Relaxed structures: NbMoSn4

The amount of Al in NbMoSn4 was varied, by putting it in place of one Sn atom in cells of 24 and 12 atoms. In each cell the atoms and the lattice relaxed.

NbMoSn4 (I4/mcm), relaxed in LAK (VASP):
{"group": "I4/mcm", "cell": {"a": 6.952, "c": 11.389}, "sites": [["Mo", "4a", 0, 0, 0.25], ["Nb", "4c", 0, 0, 0], ["Sn", "16l", 0.1542, 0.3458, 0.365]]}

NbMoSn4 (I4/mcm), relaxed in HISS (our DFT code):
{"group": "I4/mcm", "cell": {"a": 6.774, "c": 11.121}, "sites": [["Mo", "4a", 0, 0, 0.25], ["Nb", "4c", 0, 0, 0], ["Sn", "16l", 0.1543, 0.3457, 0.3656]]}

Al substituting for Sn in NbMoSn4 (I4/mcm), 6.25% Al, relaxed in r2SCAN (our DFT code):
24
Lattice="0.0035 6.8168 0.0069 6.8168 0.0035 0.0069 -0.0113 -0.0113 -11.1784" pbc="T T T"
Nb 3.384 3.398 -11.148
Nb 6.808 6.795 -11.141
Sn 2.334 1.052 -9.683
Sn 5.814 2.407 -9.667
Sn 4.462 5.744 -9.676
Al 1.118 4.524 -9.589
Mo 3.391 3.398 -8.399
Mo 6.808 6.801 -8.392
Sn 4.447 1.04 -7.111
Sn 1.045 2.357 -7.128
Sn 5.767 4.455 -7.122
Sn 2.317 5.724 -7.119
Nb 6.807 0.001 -5.583
Nb 3.408 3.401 -5.583
Sn 4.448 1.041 -4.093
Sn 1.041 2.358 -4.089
Sn 5.768 4.451 -4.082
Sn 2.335 5.741 -4.079
Mo 3.4 3.405 -2.793
Mo 6.815 6.81 -2.786
Sn 2.349 1.048 -1.509
Sn 5.755 2.349 -1.49
Sn 4.458 5.76 -1.502
Sn 1.055 4.462 -1.371

Al substituting for Sn in NbMoSn4 (I4/mcm), 6.25% Al, relaxed in PBEsol (our DFT code):
24
Lattice="0.0031 6.75 0.0075 6.75 0.0031 0.0075 -0.0122 -0.0122 -11.1347" pbc="T T T"
Nb 3.352 3.362 -11.105
Nb 6.738 6.728 -11.098
Sn 2.305 1.046 -9.645
Sn 5.755 2.381 -9.631
Al 1.116 4.489 -9.565
Sn 4.423 5.682 -9.637
Mo 3.359 3.363 -8.364
Mo 6.74 6.735 -8.357
Sn 4.409 1.035 -7.081
Sn 1.038 2.327 -7.092
Sn 5.704 4.414 -7.085
Sn 2.29 5.664 -7.087
Nb 6.74 -0.001 -5.562
Nb 3.372 3.367 -5.562
Sn 4.408 1.035 -4.075
Sn 1.035 2.327 -4.07
Sn 5.703 4.412 -4.063
Sn 2.307 5.68 -4.062
Mo 3.365 3.37 -2.78
Mo 6.746 6.741 -2.772
Sn 2.32 1.041 -1.501
Sn 5.69 2.317 -1.486
Sn 4.418 5.696 -1.493
Sn 1.048 4.421 -1.376

Al substituting for Sn in NbMoSn4 (I4/mcm), 6.25% Al, relaxed in HSE06 (our DFT code):
24
Lattice="0.0054 6.781 0.0062 6.781 0.0054 0.0062 -0.0102 -0.0102 -11.1276" pbc="T T T"
Nb 3.37 3.382 -11.1
Nb 6.775 6.763 -11.093
Sn 2.319 1.052 -9.639
Sn 5.759 2.372 -9.624
Al 1.138 4.526 -9.551
Sn 4.445 5.712 -9.633
Mo 3.375 3.381 -8.359
Mo 6.775 6.768 -8.353
Sn 4.427 1.039 -7.075
Sn 1.041 2.343 -7.095
Sn 5.736 4.434 -7.089
Sn 2.307 5.695 -7.08
Nb 6.772 0.003 -5.558
Nb 3.391 3.384 -5.558
Sn 4.429 1.041 -4.073
Sn 1.039 2.344 -4.069
Sn 5.737 4.432 -4.063
Sn 2.321 5.709 -4.06
Mo 3.384 3.388 -2.781
Mo 6.781 6.777 -2.774
Sn 2.339 1.041 -1.503
Sn 5.724 2.336 -1.487
Sn 4.434 5.732 -1.497
Sn 1.052 4.44 -1.377

Al substituting for Sn in NbMoSn4 (I4/mcm), 6.25% Al, relaxed in HISS (our DFT code):
24
Lattice="0.0057 6.7609 0.0053 6.7609 0.0057 0.0053 -0.0088 -0.0088 -11.0835" pbc="T T T"
Nb 3.363 3.374 -11.058
Nb -0.004 6.74 -11.058
Sn 2.315 1.048 -9.6
Sn 5.732 2.354 -9.586
Sn 4.431 5.698 -9.594
Al 1.139 4.516 -9.505
Mo 3.367 3.371 -8.326
Mo 6.755 6.75 -8.32
Sn 1.036 2.34 -7.072
Sn 5.724 4.42 -7.067
Sn 4.409 1.032 -7.043
Sn 2.304 5.682 -7.049
Nb 6.752 0.005 -5.536
Nb 3.383 3.375 -5.536
Sn 4.415 1.038 -4.057
Sn 1.033 2.342 -4.056
Sn 5.726 4.417 -4.051
Sn 2.317 5.695 -4.046
Mo 3.375 3.379 -2.77
Mo 6.762 6.759 -2.764
Sn 2.337 1.035 -1.501
Sn 5.713 2.336 -1.483
Sn 4.419 5.72 -1.495
Sn 1.047 4.425 -1.375

Al substituting for Sn in NbMoSn4 (I4/mcm), 12.5% Al, relaxed in r2SCAN (our DFT code):
12
Lattice="-0.0097 -6.8063 -0.0165 -6.8063 -0.0097 -0.0165 3.3848 -3.4118 -5.5576" pbc="T T T"
Nb -0.042 -6.816 -5.553
Nb -3.418 -3.44 -5.553
Sn -1.08 -9.171 -4.107
Sn 2.357 -7.838 -4.077
Sn 1.034 -4.469 -4.09
Al -2.294 -5.693 -4.007
Mo -0.029 -6.824 -2.822
Mo -3.426 -3.428 -2.822
Sn -4.464 -5.771 -1.572
Sn -2.363 -1.056 -1.556
Sn -1.104 -4.503 -1.536
Sn -5.771 -2.373 -1.406

Al substituting for Sn in NbMoSn4 (I4/mcm), 12.5% Al, relaxed in PBEsol (our DFT code):
12
Lattice="-0.0081 -6.7399 -0.0171 -6.7399 -0.0081 -0.0171 3.352 -3.3799 -5.5362" pbc="T T T"
Nb -0.039 -6.753 -5.534
Nb -3.387 -3.405 -5.534
Sn -1.076 -9.075 -4.089
Sn 2.338 -7.76 -4.065
Sn 1.031 -4.434 -4.072
Al -2.265 -5.631 -4.007
Mo -0.027 -6.759 -2.81
Mo -3.393 -3.393 -2.81
Sn -4.427 -5.71 -1.556
Sn -1.1 -4.465 -1.531
Sn -2.336 -1.053 -1.539
Sn -5.709 -2.343 -1.413

Al substituting for Sn in NbMoSn4 (I4/mcm), 12.5% Al, relaxed in LAK (VASP):
12
Lattice="-0.0148 -6.9183 -0.0223 -6.9183 -0.0148 -0.0223 3.4334 -3.4701 -5.6349" pbc="T T T"
Nb -0.058 -6.924 -5.632
Nb -3.473 -3.51 -5.632
Sn -1.105 -9.326 -4.17
Sn 2.38 -7.975 -4.132
Sn 1.044 -4.542 -4.147
Al -2.333 -5.784 -4.049
Mo -0.04 -6.935 -2.864
Mo -3.483 -3.491 -2.864
Sn -4.538 -5.872 -1.623
Sn -1.13 -4.582 -1.566
Sn -2.405 -1.072 -1.601
Sn -5.876 -2.424 -1.432

Al substituting for Sn in NbMoSn4 (I4/mcm), 12.5% Al, relaxed in HSE06 (our DFT code) (doubtful: this method may have relaxed the cell to another structure than the given one):
12
Lattice="-0.0345 -6.7951 -0.012 -6.7951 -0.0345 -0.012 3.3704 -3.3903 -5.5433" pbc="T T T"
Nb -0.06 -6.797 -5.553
Nb -3.417 -3.44 -5.553
Sn -1.153 -9.118 -4.106
Sn 2.076 -8.065 -4.062
Sn 1.057 -4.499 -4.094
Al -2.088 -5.469 -4.006
Mo -0.049 -6.805 -2.786
Mo -3.425 -3.43 -2.786
Sn -4.447 -5.804 -1.581
Sn -2.389 -1.033 -1.569
Sn -1.067 -4.448 -1.494
Sn -5.802 -2.422 -1.356
